Relaxed structures: MnFePd

Shear strain was applied to MnFePd between [001] and [100]. The strain is the decrease of the right angle between them, in hundredths of a radian. Only the atoms relaxed in the strained cells.

MnFePd (I4mm), +1.2% shear strain between [001] and [100], spin-polarized, relaxed in PBE:
{"group": "Pm", "cell": {"a": 2.647, "b": 2.647, "c": 11.211, "beta": 90.69}, "sites": [["Fe", "1a", 0.9997, 0, 0.9937], ["Fe", "1b", 0.4997, 0.5, 0.4937], ["Mn", "1a", 0, 0, 0.3405], ["Mn", "1b", 0.5, 0.5, 0.8406], ["Pd", "1a", 0.0003, 0, 0.6658], ["Pd", "1b", 0.5003, 0.5, 0.1657]]}

MnFePd (I4mm), +2.4% shear strain between [001] and [100], spin-polarized, relaxed in PBE:
{"group": "Cm", "cell": {"a": 11.458, "b": 2.647, "c": 2.647, "beta": 101.98}, "sites": [["Fe", "2a", 0.0063, 0, 0.0057], ["Mn", "2a", 0.1594, 0.5, 0.6594], ["Pd", "2a", 0.3343, 0, 0.3349]]}

MnFePd (I4mm), +3.6% shear strain between [001] and [100], spin-polarized, relaxed in PBE:
{"group": "Cm", "cell": {"a": 11.428, "b": 2.647, "c": 2.647, "beta": 101.32}, "sites": [["Fe", "2a", 0.0063, 0, 0.0055], ["Mn", "2a", 0.1594, 0.5, 0.6593], ["Pd", "2a", 0.3343, 0, 0.3352]]}
